Relaxed structures: VPtNi

The amount of Li in VPtNi was varied, by putting it in place of one Ni atom in cells of 27 and 15 atoms. In each cell the atoms and the lattice relaxed.

Li substituting for Ni in VPtNi (Imm2), 11.1% Li, relaxed in PBE:
{"group": "Imm2", "cell": {"a": 8.079, "b": 11.024, "c": 7.993}, "sites": [["Li", "2a", 0, 0, 0.6734], ["Ni", "4c", 0.1632, 0.5, 0.1589], ["Ni", "4d", 0, 0.3324, 0.6616], ["Ni", "8e", 0.1654, 0.1662, 0.1628], ["Pt", "2a", 0, 0, 0.3475], ["Pt", "4c", 0.1675, 0.5, 0.8332], ["Pt", "4d", 0, 0.3339, 0.3326], ["Pt", "8e", 0.1667, 0.163, 0.831], ["V", "2a", 0, 0, 0.017], ["V", "4c", 0.1662, 0.5, 0.5035], ["V", "4d", 0, 0.3324, 0.002], ["V", "8e", 0.1739, 0.1715, 0.5008]]}

Li substituting for Ni in VPtNi (Imm2), 20% Li, relaxed in PBE:
15
Lattice="-4.0504 -1.8442 -3.9843 -4.0504 -1.8442 3.9843 -5.399 3.6847 0" pbc="T T T"
V -4.05 -1.844 -3.854
Ni -8.102 -0.015 -2.698
Ni -5.398 0.012 -2.698
Pt -6.733 -1.868 -1.341
Pt -6.767 1.864 -1.341
Pt -4.05 -1.844 -1.224
V -10.856 -0.053 -0.004
V -8.067 -0.056 -0.014
V -2.644 0.05 -0.004
V -5.433 0.052 -0.014
Ni -6.81 -1.849 1.287
Ni -6.69 1.845 1.287
Li -4.05 -1.844 1.392
Pt -8.104 0.032 2.621
Pt -5.396 -0.035 2.621
